ZnSnAsSb (R3m)

The starting structure is that of InSb (F-43m), with half of the Sb replaced by As and In replaced by equal parts of Zn and Sn in one ordered arrangement.

The DFT code relaxed the cell in PBEsol, with the DFT code's soft PAW datasets, plane waves to 420 eV, Gaussian smearing of 0.1 eV. A copy was also relaxed with the machine-learned potential PET-MAD-S 1.6 and r2SCAN.

Computing times, on virtual CPUs of a shared Intel Xeon (Granite Rapids) server
Method | k-points | One run
PBEsol | 9×9×9 | 72 s on 1 CPU
r2SCAN | 9×9×9 | 90 s on 1 CPU
PET-MAD-S 1.6 | n/a | under 1 s on 1 CPU
One run is the wall time to compute the 4-atom cell from scratch, at fixed geometry with those k-points, plus any analysis of its bands, orbitals and charges, which differs between methods.

The density of states is a broadened average over interpolated bands, and can be 20% or more from the value at the Fermi level itself. The orbitals' densities at the program's own Fermi level add up to more than the PBEsol density of states. Two such values in three are over 10% too low, and some by half.

The crystal is trigonal (R3m). Its primitive cell in extended XYZ format, in Å:
4
Lattice="2.129 3.6876 0 -2.129 3.6876 0 0 -2.4584 7.0619" pbc="T T T"
Zn 0 2.458 3.85
As 0 4.917 4.185
Sn 0 4.917 6.777
Sb 0 2.458 1.078

At 0 K, PBEsol finds no imaginary vibration at the zone centre.

Band gap (eV): PBEsol gives 0.00, r2SCAN gives 0.15
Formation energy (eV/atom): PBEsol gives −0.051, PET-MAD-S 1.6 gives −0.153, r2SCAN gives −0.145
Volume per atom (Å³): PBEsol gives 27.72, PET-MAD-S 1.6 gives 28.25, r2SCAN gives 28.30
Bulk modulus (GPa): PET-MAD-S 1.6 gives 47
Density of states at E_F (states/eV per atom): PBEsol gives 0.06
Highest phonon at Γ (cm⁻¹): PBEsol gives 226, PET-MAD-S 1.6 gives 227

It has no band gap in PBEsol.